Computed properties of KMg3CdP3 (Pmm2)

This crystal was derived from CsMg3CdAs3 (Pmm2) by replacing As by P, then replacing Cs by K.

The geometry is from PBEsol (VASP, 450 eV cutoff) under symmetry constraints. Single-point runs followed with the hybrid HSE06 (VASP). Values from the machine-learned potential PET-OMat-S and r2SCAN (VASP) follow a separate relaxation.

Computing times, on virtual CPUs of a shared Intel Xeon server
Method | k-points | One run
PBEsol (VASP) | 6×6×2 | 68 s on 1 CPU
r2SCAN (VASP) | 6×6×2 | 2.7 min on 1 CPU
mBEEF (VASP) | 6×6×2 | 2.9 min on 1 CPU
HSE06 (VASP) | 5×5×2 | 88 s on 16 CPUs
PET-OMat-S | n/a | under 1 s on 1 CPU
One run is the wall time to compute the 8-atom cell from scratch, at fixed geometry with those k-points, plus any analysis of its bands, orbitals and charges, which differs between methods. Semilocal runs correct the energies, forces and stresses of HSE06 (VASP) for a coarse k-mesh, and a single run's time leaves them out.

The formation energy's elemental references include orthorhombic P. The HSE06 k-mesh is coarse, which can put its gap about 0.05 eV off.

The crystal is orthorhombic, Pmm2 (No. 25), with a = 4.302 Å, b = 4.336 Å, c = 10.038 Å. Its sites are Mg 1b (0, 1/2, 0.3344), 1c (1/2, 0, 0.3325), 1c (1/2, 0, 0.6614); P 1a (0, 0, 0.4918), 1d (1/2, 1/2, 0.2043), 1d (1/2, 1/2, 0.7989); Cd 1b (0, 1/2, 0.6608); K 1a (0, 0, 0.9997).

Property | Method and value
Band gap (eV) | PBEsol gives 1.03, HSE06 gives 1.74, r2SCAN gives 1.47
Formation energy (eV/atom) | PBEsol gives −0.513, PET-OMat-S gives −0.537, r2SCAN gives −0.651
Volume per atom (Å³) | PBEsol gives 23.40, PET-OMat-S gives 24.30, r2SCAN gives 23.91
Mean static permittivity | PBEsol gives 19.4
Harmonic-mean electron mass (m_e) | PBEsol gives 0.403, HSE06 gives 0.394, r2SCAN gives 0.413
Mean electronic permittivity | PBEsol gives 7.75
Highest TO phonon at Γ (cm⁻¹) | PBEsol gives 355, PET-OMat-S gives 345, r2SCAN gives 364

In PBEsol the gap is indirect; the valence edge is mainly P p; the conduction edge is mainly Mg p, P s and Cd p.

At 0 K, PBEsol finds almost no stiffness against one strain.